Relaxed structures: MgCN2

In MgCN2, one Mg atom in 16 was replaced by Co, Ni or Pt. All runs used one cell of 64 atoms, in which the atoms and the lattice relaxed.

MgCN2 (R-3m), relaxed in HISS:
{"group": "R-3m", "cell": {"a": 3.259, "c": 14.054}, "sites": [["C", "3b", 0, 0, 0.5], ["Mg", "3a", 0, 0, 0], ["N", "6c", 0, 0, 0.4139]]}

Co substituting for Mg in MgCN2 (R-3m), 1 in 16, spin-polarized, relaxed in HSE06:
{"group": "R-3m", "cell": {"a": 13.09, "c": 14.086}, "sites": [["C", "3b", 0, 0, 0.5], ["C", "9d", 0, 0.5, 0.5], ["C", "18g", 0, 0.2501, 0.5], ["C", "18h", 0.0829, 0.1658, 0.1663], ["Co", "3a", 0, 0, 0], ["Mg", "9e", 0, 0.5, 0], ["Mg", "18f", 0, 0.2493, 0], ["Mg", "18h", 0.0834, 0.1669, 0.6667], ["N", "6c", 0, 0, 0.4134], ["N", "18h", 0.0001, 0.5001, 0.5865], ["N", "18h", 0.0829, 0.1658, 0.0797], ["N", "18h", 0.0832, 0.1663, 0.2528], ["N", "36i", 0, 0.2501, 0.5866]]}

Co substituting for Mg in MgCN2 (R-3m), 1 in 16, spin-polarized, relaxed in PBEsol:
{"group": "R-3m", "cell": {"a": 13.007, "c": 14.139}, "sites": [["C", "3b", 0, 0, 0.5], ["C", "9d", 0, 0.5, 0.5], ["C", "18g", 0, 0.2504, 0.5], ["C", "18h", 0.0822, 0.1644, 0.166], ["Co", "3a", 0, 0, 0], ["Mg", "9e", 0, 0.5, 0], ["Mg", "18f", 0, 0.2483, 0], ["Mg", "18h", 0.0836, 0.1671, 0.6667], ["N", "6c", 0, 0, 0.413], ["N", "18h", 0.0007, 0.5003, 0.5869], ["N", "18h", 0.0812, 0.1624, 0.079], ["N", "18h", 0.0831, 0.1663, 0.253], ["N", "36i", 0.0005, 0.2507, 0.5869]]}

Co substituting for Mg in MgCN2 (R-3m), 1 in 16, spin-polarized, relaxed in r2SCAN:
{"group": "R-3m", "cell": {"a": 13.036, "c": 14.119}, "sites": [["C", "3b", 0, 0, 0.5], ["C", "9d", 0, 0.5, 0.5], ["C", "18g", 0, 0.2502, 0.5], ["C", "18h", 0.0827, 0.1654, 0.1662], ["Co", "3a", 0, 0, 0], ["Mg", "9e", 0, 0.5, 0], ["Mg", "18f", 0, 0.249, 0], ["Mg", "18h", 0.0835, 0.167, 0.6667], ["N", "6c", 0, 0, 0.4134], ["N", "18h", 0.0003, 0.5002, 0.5866], ["N", "18h", 0.0825, 0.1649, 0.0795], ["N", "18h", 0.0831, 0.1663, 0.2528], ["N", "36i", 0.0002, 0.2503, 0.5866]]}

Co substituting for Mg in MgCN2 (R-3m), 1 in 16, spin-polarized, relaxed in r2SCAN+rVV10:
{"group": "R-3m", "cell": {"a": 12.974, "c": 14.115}, "sites": [["C", "3b", 0, 0, 0.5], ["C", "9d", 0, 0.5, 0.5], ["C", "18g", 0, 0.2502, 0.5], ["C", "18h", 0.0827, 0.1654, 0.1662], ["Co", "3a", 0, 0, 0], ["Mg", "9e", 0, 0.5, 0], ["Mg", "18f", 0, 0.249, 0], ["Mg", "18h", 0.0835, 0.167, 0.6667], ["N", "6c", 0, 0, 0.4133], ["N", "18h", 0.0004, 0.5002, 0.5866], ["N", "18h", 0.0824, 0.1648, 0.0795], ["N", "18h", 0.0831, 0.1663, 0.2529], ["N", "36i", 0.0002, 0.2503, 0.5867]]}

Co substituting for Mg in MgCN2 (R-3m), 1 in 16, spin-polarized, relaxed in HISS:
{"group": "R-3m", "cell": {"a": 13.027, "c": 14.049}, "sites": [["C", "3b", 0, 0, 0.5], ["C", "9d", 0, 0.5, 0.5], ["C", "18g", 0, 0.2501, 0.5], ["C", "18h", 0.083, 0.166, 0.1663], ["Co", "3a", 0, 0, 0], ["Mg", "9e", 0, 0.5, 0], ["Mg", "18f", 0, 0.2495, 0], ["Mg", "18h", 0.0834, 0.1668, 0.6667], ["N", "6c", 0, 0, 0.4138], ["N", "18h", 0.0001, 0.5001, 0.5862], ["N", "18h", 0.083, 0.166, 0.0801], ["N", "18h", 0.0831, 0.1663, 0.2525], ["N", "36i", 0, 0.2501, 0.5862]]}

Ni substituting for Mg in MgCN2 (R-3m), 1 in 16, spin-polarized, relaxed in HSE06:
{"group": "R-3m", "cell": {"a": 13.074, "c": 14.08}, "sites": [["C", "3b", 0, 0, 0.5], ["C", "9d", 0, 0.5, 0.5], ["C", "18g", 0, 0.2502, 0.5], ["C", "18h", 0.0822, 0.1645, 0.1659], ["Mg", "9e", 0, 0.5, 0], ["Mg", "18f", 0, 0.2486, 0], ["Mg", "18h", 0.0835, 0.167, 0.6667], ["N", "6c", 0, 0, 0.4134], ["N", "18h", 0.0003, 0.5002, 0.5866], ["N", "18h", 0.0818, 0.1636, 0.0793], ["N", "18h", 0.0831, 0.1661, 0.2525], ["N", "36i", 0.0003, 0.2504, 0.5866], ["Ni", "3a", 0, 0, 0]]}

Ni substituting for Mg in MgCN2 (R-3m), 1 in 16, spin-polarized, relaxed in PBEsol:
{"group": "R-3m", "cell": {"a": 12.996, "c": 14.132}, "sites": [["C", "3b", 0, 0, 0.5], ["C", "9d", 0, 0.5, 0.5], ["C", "18g", 0, 0.2505, 0.5], ["C", "18h", 0.0816, 0.1632, 0.1656], ["Mg", "9e", 0, 0.5, 0], ["Mg", "18f", 0, 0.2476, 0], ["Mg", "18h", 0.0836, 0.1673, 0.6668], ["N", "6c", 0, 0, 0.413], ["N", "18h", 0.0007, 0.5003, 0.5869], ["N", "18h", 0.0806, 0.1612, 0.0785], ["N", "18h", 0.0829, 0.1659, 0.2526], ["N", "36i", 0.0005, 0.2508, 0.587], ["Ni", "3a", 0, 0, 0]]}

Ni substituting for Mg in MgCN2 (R-3m), 1 in 16, spin-polarized, relaxed in r2SCAN:
{"group": "R-3m", "cell": {"a": 13.021, "c": 14.114}, "sites": [["C", "3b", 0, 0, 0.5], ["C", "9d", 0, 0.5, 0.5], ["C", "18g", 0, 0.2503, 0.5], ["C", "18h", 0.0821, 0.1642, 0.1659], ["Mg", "9e", 0, 0.5, 0], ["Mg", "18f", 0, 0.2483, 0], ["Mg", "18h", 0.0836, 0.1671, 0.6667], ["N", "6c", 0, 0, 0.4133], ["N", "18h", 0.0004, 0.5002, 0.5866], ["N", "18h", 0.0815, 0.1631, 0.0791], ["N", "18h", 0.083, 0.166, 0.2525], ["N", "36i", 0.0003, 0.2505, 0.5867], ["Ni", "3a", 0, 0, 0]]}

Ni substituting for Mg in MgCN2 (R-3m), 1 in 16, spin-polarized, relaxed in r2SCAN+rVV10:
{"group": "R-3m", "cell": {"a": 12.959, "c": 14.109}, "sites": [["C", "3b", 0, 0, 0.5], ["C", "9d", 0, 0.5, 0.5], ["C", "18g", 0, 0.2503, 0.5], ["C", "18h", 0.0821, 0.1642, 0.1659], ["Mg", "9e", 0, 0.5, 0], ["Mg", "18f", 0, 0.2483, 0], ["Mg", "18h", 0.0836, 0.1671, 0.6667], ["N", "6c", 0, 0, 0.4133], ["N", "18h", 0.0005, 0.5002, 0.5867], ["N", "18h", 0.0815, 0.163, 0.0791], ["N", "18h", 0.083, 0.1661, 0.2526], ["N", "36i", 0.0004, 0.2505, 0.5867], ["Ni", "3a", 0, 0, 0]]}

Ni substituting for Mg in MgCN2 (R-3m), 1 in 16, spin-polarized, relaxed in HISS:
{"group": "R-3m", "cell": {"a": 13.01, "c": 14.042}, "sites": [["C", "3b", 0, 0, 0.5], ["C", "9d", 0, 0.5, 0.5], ["C", "18g", 0, 0.2502, 0.5], ["C", "18h", 0.0823, 0.1646, 0.166], ["Mg", "9e", 0, 0.5, 0], ["Mg", "18f", 0, 0.2487, 0], ["Mg", "18h", 0.0835, 0.167, 0.6668], ["N", "6c", 0, 0, 0.4138], ["N", "18h", 0.0003, 0.5002, 0.5862], ["N", "18h", 0.0818, 0.1635, 0.0796], ["N", "18h", 0.0831, 0.1662, 0.2521], ["N", "36i", 0.0003, 0.2504, 0.5862], ["Ni", "3a", 0, 0, 0]]}

Pt substituting for Mg in MgCN2 (R-3m), 1 in 16, relaxed in HSE06:
{"group": "C2/m", "cell": {"a": 12.079, "b": 13.006, "c": 9.05, "beta": 97.68}, "sites": [["C", "2c", 0, 0, 0.5], ["C", "2d", 0, 0.5, 0.5], ["C", "4e", 0.25, 0.25, 0], ["C", "4h", 0, 0.2509, 0.5], ["C", "4i", 0.227, 0, 0.0131], ["C", "8j", 0.122, 0.3815, 0.2426], ["C", "8j", 0.1252, 0.1288, 0.2558], ["Mg", "2a", 0, 0, 0], ["Mg", "4f", 0.25, 0.25, 0.5], ["Mg", "4g", 0, 0.2518, 0], ["Mg", "4i", 0.2487, 0, 0.5014], ["Mg", "8j", 0.1227, 0.1251, 0.752], ["Mg", "8j", 0.1307, 0.3769, 0.7487], ["N", "4i", 0.086, 0, 0.5875], ["N", "4i", 0.0882, 0.5, 0.5831], ["N", "4i", 0.1542, 0, 0.9035], ["N", "4i", 0.2044, 0.5, 0.8784], ["N", "8j", 0.0335, 0.3837, 0.1565], ["N", "8j", 0.0429, 0.1292, 0.1622], ["N", "8j", 0.0852, 0.2508, 0.5893], ["N", "8j", 0.1639, 0.2516, 0.9126], ["N", "8j", 0.2071, 0.3764, 0.3292], ["N", "8j", 0.2076, 0.1284, 0.3497], ["Pt", "2b", 0, 0.5, 0]]}

Pt substituting for Mg in MgCN2 (R-3m), 1 in 16, relaxed in PBEsol:
{"group": "C2/m", "cell": {"a": 11.982, "b": 12.936, "c": 9.086, "beta": 96.87}, "sites": [["C", "2c", 0, 0, 0.5], ["C", "2d", 0, 0.5, 0.5], ["C", "4e", 0.25, 0.25, 0], ["C", "4h", 0, 0.2512, 0.5], ["C", "4i", 0.2268, 0, 0.0127], ["C", "8j", 0.1226, 0.3821, 0.2428], ["C", "8j", 0.125, 0.1286, 0.2553], ["Mg", "2a", 0, 0, 0], ["Mg", "4f", 0.25, 0.25, 0.5], ["Mg", "4g", 0, 0.2519, 0], ["Mg", "4i", 0.2487, 0, 0.501], ["Mg", "8j", 0.1227, 0.1254, 0.7517], ["Mg", "8j", 0.1306, 0.3772, 0.7494], ["N", "4i", 0.0856, 0, 0.5894], ["N", "4i", 0.0875, 0.5, 0.5858], ["N", "4i", 0.1555, 0, 0.9014], ["N", "4i", 0.2055, 0.5, 0.8774], ["N", "8j", 0.0346, 0.3844, 0.1545], ["N", "8j", 0.0433, 0.1291, 0.1599], ["N", "8j", 0.0846, 0.2512, 0.5914], ["N", "8j", 0.1642, 0.2518, 0.9109], ["N", "8j", 0.2069, 0.3762, 0.3321], ["N", "8j", 0.2069, 0.1282, 0.3508], ["Pt", "2b", 0, 0.5, 0]]}

Pt substituting for Mg in MgCN2 (R-3m), 1 in 16, relaxed in r2SCAN:
{"group": "C2/m", "cell": {"a": 12.037, "b": 12.962, "c": 9.057, "beta": 97.21}, "sites": [["C", "2c", 0, 0, 0.5], ["C", "2d", 0, 0.5, 0.5], ["C", "4e", 0.25, 0.25, 0], ["C", "4h", 0, 0.2511, 0.5], ["C", "4i", 0.2274, 0, 0.0127], ["C", "8j", 0.1224, 0.3814, 0.2432], ["C", "8j", 0.1249, 0.1286, 0.2556], ["Mg", "2a", 0, 0, 0], ["Mg", "4f", 0.25, 0.25, 0.5], ["Mg", "4g", 0, 0.2517, 0], ["Mg", "4i", 0.2486, 0, 0.5013], ["Mg", "8j", 0.1227, 0.1253, 0.7518], ["Mg", "8j", 0.1308, 0.377, 0.7489], ["N", "4i", 0.0857, 0, 0.5884], ["N", "4i", 0.0879, 0.5, 0.584], ["N", "4i", 0.1553, 0, 0.9027], ["N", "4i", 0.2044, 0.5, 0.8782], ["N", "8j", 0.0339, 0.3829, 0.1568], ["N", "8j", 0.0429, 0.1289, 0.1613], ["N", "8j", 0.085, 0.251, 0.5899], ["N", "8j", 0.1641, 0.2517, 0.912], ["N", "8j", 0.2071, 0.1283, 0.35], ["N", "8j", 0.2073, 0.3763, 0.3306], ["Pt", "2b", 0, 0.5, 0]]}

Pt substituting for Mg in MgCN2 (R-3m), 1 in 16, relaxed in r2SCAN+rVV10:
{"group": "C2/m", "cell": {"a": 11.943, "b": 12.898, "c": 9.063, "beta": 96.78}, "sites": [["C", "2c", 0, 0, 0.5], ["C", "2d", 0, 0.5, 0.5], ["C", "4e", 0.25, 0.25, 0], ["C", "4h", 0, 0.2512, 0.5], ["C", "4i", 0.2278, 0, 0.0126], ["C", "8j", 0.1225, 0.3813, 0.2436], ["C", "8j", 0.1247, 0.1285, 0.2554], ["Mg", "2a", 0, 0, 0], ["Mg", "4f", 0.25, 0.25, 0.5], ["Mg", "4g", 0, 0.2516, 0], ["Mg", "4i", 0.2485, 0, 0.5012], ["Mg", "8j", 0.1228, 0.1253, 0.7518], ["Mg", "8j", 0.1307, 0.3769, 0.749], ["N", "4i", 0.085, 0, 0.5897], ["N", "4i", 0.0873, 0.5, 0.5854], ["N", "4i", 0.1566, 0, 0.9018], ["N", "4i", 0.2051, 0.5, 0.8774], ["N", "8j", 0.0345, 0.3827, 0.156], ["N", "8j", 0.0434, 0.1287, 0.16], ["N", "8j", 0.0844, 0.2511, 0.5911], ["N", "8j", 0.1646, 0.2518, 0.9109], ["N", "8j", 0.2063, 0.1282, 0.3507], ["N", "8j", 0.2068, 0.3762, 0.3322], ["Pt", "2b", 0, 0.5, 0]]}

Pt substituting for Mg in MgCN2 (R-3m), 1 in 16, relaxed in HISS:
{"group": "C2/m", "cell": {"a": 12.002, "b": 12.942, "c": 9.031, "beta": 97.47}, "sites": [["C", "2c", 0, 0, 0.5], ["C", "2d", 0, 0.5, 0.5], ["C", "4e", 0.25, 0.25, 0], ["C", "4h", 0, 0.2508, 0.5], ["C", "4i", 0.2274, 0, 0.0131], ["C", "8j", 0.122, 0.3812, 0.2431], ["C", "8j", 0.1252, 0.1285, 0.2557], ["Mg", "2a", 0, 0, 0], ["Mg", "4f", 0.25, 0.25, 0.5], ["Mg", "4g", 0, 0.2516, 0], ["Mg", "4i", 0.2486, 0, 0.5014], ["Mg", "8j", 0.1228, 0.1251, 0.7521], ["Mg", "8j", 0.1306, 0.3768, 0.7485], ["N", "4i", 0.0853, 0, 0.5878], ["N", "4i", 0.0876, 0.5, 0.5833], ["N", "4i", 0.1554, 0, 0.9037], ["N", "4i", 0.2048, 0.5, 0.8785], ["N", "8j", 0.0343, 0.3837, 0.1565], ["N", "8j", 0.0435, 0.1289, 0.1619], ["N", "8j", 0.0845, 0.2508, 0.5895], ["N", "8j", 0.1645, 0.2516, 0.9125], ["N", "8j", 0.2065, 0.3762, 0.3298], ["N", "8j", 0.2069, 0.1283, 0.3497], ["Pt", "2b", 0, 0.5, 0]]}
